Relaxed structures: Hf3P

The amount of Ti in Hf3P was varied, by putting it in place of one Hf atom (14-fold site) in cells of 32 and 16 atoms. In each cell the atoms and the lattice relaxed.

Hf3P (I-4), relaxed in PBEsol:
{"group": "I-4", "cell": {"a": 10.633, "c": 5.229}, "sites": [["Hf", "8g", 0.027, 0.1375, 0.7726], ["Hf", "8g", 0.084, 0.6084, 0.9833], ["Hf", "8g", 0.181, 0.7164, 0.4944], ["P", "8g", 0.0403, 0.2062, 0.2786]]}

Ti substituting for Hf (14-fold site) in Hf3P (I-4), 4.17% Ti, relaxed in r2SCAN:
32
Lattice="5.3525 -5.3467 -2.625 -5.3499 -5.3508 2.6386 -0.0017 0.0133 -10.5308" pbc="T T T"
P 3.151 -5.763 -11.687
Hf 2.297 -3.407 -10.545
Hf 0.912 -6.476 -10.406
Hf -0.29 -9.206 -9.322
Hf 0.282 -1.464 -9.331
Hf 3.86 -5.621 -9.077
Hf -1.118 -6.219 -7.979
Ti 1.154 -4.411 -8.014
Hf -1.935 -3.028 -7.852
Hf 1.932 -7.638 -7.846
P 0.438 -2.222 -6.757
P -0.434 -8.487 -6.721
P 3.147 -5.766 -6.43
P -3.151 -4.909 -6.422
Hf -2.32 -7.289 -5.296
Hf 2.297 -3.424 -5.318
Hf 0.908 -6.495 -5.156
Hf -0.904 -4.191 -5.164
Hf -0.282 -9.216 -4.062
Hf 0.286 -1.48 -4.079
Hf 3.874 -5.633 -3.824
Hf -3.882 -5.062 -3.823
Hf -1.156 -6.255 -2.723
Hf 1.155 -4.441 -2.727
Hf 1.938 -7.653 -2.584
Hf -1.933 -3.042 -2.591
P -0.43 -8.498 -1.457
P 0.438 -2.195 -1.465
P -3.149 -4.918 -1.156
Hf -2.304 -7.283 -0.023
Hf -0.897 -4.194 0.112
Hf -3.868 -5.06 1.45

Ti substituting for Hf (14-fold site) in Hf3P (I-4), 4.17% Ti, relaxed in PBEsol:
32
Lattice="5.3065 -5.301 -2.6028 -5.3048 -5.305 2.6142 -0.0007 0.0112 -10.4355" pbc="T T T"
P 3.116 -5.712 -11.587
Hf 2.285 -3.377 -10.441
Hf 0.898 -6.427 -10.324
Hf -0.285 -9.135 -9.236
Hf 0.277 -1.449 -9.244
Hf 3.834 -5.575 -9.004
Hf -1.108 -6.16 -7.897
Ti 1.156 -4.383 -7.917
Hf 1.918 -7.582 -7.785
Hf -1.924 -2.998 -7.79
P -0.427 -8.408 -6.66
P 0.432 -2.217 -6.696
P 3.105 -5.707 -6.38
P -3.115 -4.874 -6.366
Hf 2.287 -3.388 -5.26
Hf -2.309 -7.233 -5.242
Hf 0.893 -6.443 -5.122
Hf -0.89 -4.15 -5.129
Hf -0.278 -9.143 -4.023
Hf 0.279 -1.461 -4.038
Hf 3.846 -5.583 -3.797
Hf -3.854 -5.023 -3.793
Hf -1.151 -6.195 -2.69
Hf 1.15 -4.409 -2.692
Hf 1.924 -7.596 -2.57
Hf -1.921 -3.007 -2.577
P 0.43 -2.186 -1.451
P -0.423 -8.416 -1.443
P -3.113 -4.88 -1.149
Hf -2.293 -7.225 -0.015
Hf -0.883 -4.154 0.101
Hf -3.841 -5.019 1.432

Ti substituting for Hf (14-fold site) in Hf3P (I-4), 8.33% Ti, relaxed in r2SCAN:
16
Lattice="-0.0017 0.0132 -5.2556 5.3416 -5.3298 -2.6126 -5.3387 -5.3251 -2.6162" pbc="T T T"
Hf -0.28 -9.168 -9.295
Hf -1.119 -6.196 -7.956
Hf 1.931 -7.607 -7.82
P -0.43 -8.455 -6.696
P 3.137 -5.734 -6.412
P -3.14 -4.894 -6.402
Hf -2.313 -7.267 -5.272
Hf 2.283 -3.41 -5.285
Hf 0.911 -6.458 -5.121
Hf -0.894 -4.172 -5.143
Hf 0.276 -1.47 -4.064
Hf 3.852 -5.606 -3.803
Hf -3.867 -5.045 -3.806
Ti 1.153 -4.404 -2.737
Hf -1.931 -3.026 -2.578
P 0.441 -2.223 -1.485

Ti substituting for Hf (14-fold site) in Hf3P (I-4), 8.33% Ti, relaxed in PBEsol:
16
Lattice="-0.0005 0.0111 -5.2074 5.2948 -5.2831 -2.5918 -5.2928 -5.2806 -2.5929" pbc="T T T"
Hf -0.275 -9.097 -9.21
Hf -1.108 -6.137 -7.874
Hf 1.917 -7.551 -7.761
P -0.423 -8.375 -6.636
P 3.095 -5.675 -6.364
P -3.104 -4.86 -6.348
Hf -2.301 -7.211 -5.217
Hf 2.273 -3.374 -5.225
Hf 0.897 -6.405 -5.089
Hf -0.88 -4.132 -5.107
Hf 0.268 -1.454 -4.025
Hf 3.824 -5.557 -3.78
Hf -3.839 -5.007 -3.777
Ti 1.154 -4.374 -2.687
Hf -1.921 -2.995 -2.565
P 0.433 -2.216 -1.472
